Relaxed structures: WMoO6

Hydrostatic pressure was applied to WMoO6. The atoms and the lattice relaxed at each pressure.

WMoO6 (P4/mmm), at 2.5 GPa, relaxed in LDA (VASP):
{"group": "P4/mmm", "cell": {"a": 3.768, "c": 7.536}, "sites": [["Mo", "1b", 0, 0, 0.5], ["O", "2e", 0, 0.5, 0.5], ["O", "2f", 0, 0.5, 0], ["O", "2g", 0, 0, 0.2508], ["W", "1a", 0, 0, 0]]}

WMoO6 (P4/mmm), at 5 GPa, relaxed in LDA (VASP):
{"group": "P4/mmm", "cell": {"a": 3.756, "c": 7.512}, "sites": [["Mo", "1b", 0, 0, 0.5], ["O", "2e", 0, 0.5, 0.5], ["O", "2f", 0, 0.5, 0], ["O", "2g", 0, 0, 0.2509], ["W", "1a", 0, 0, 0]]}

WMoO6 (P4/mmm), at 7.5 GPa, relaxed in LDA (VASP):
{"group": "P4/mmm", "cell": {"a": 3.745, "c": 7.489}, "sites": [["Mo", "1b", 0, 0, 0.5], ["O", "2e", 0, 0.5, 0.5], ["O", "2f", 0, 0.5, 0], ["O", "2g", 0, 0, 0.2509], ["W", "1a", 0, 0, 0]]}
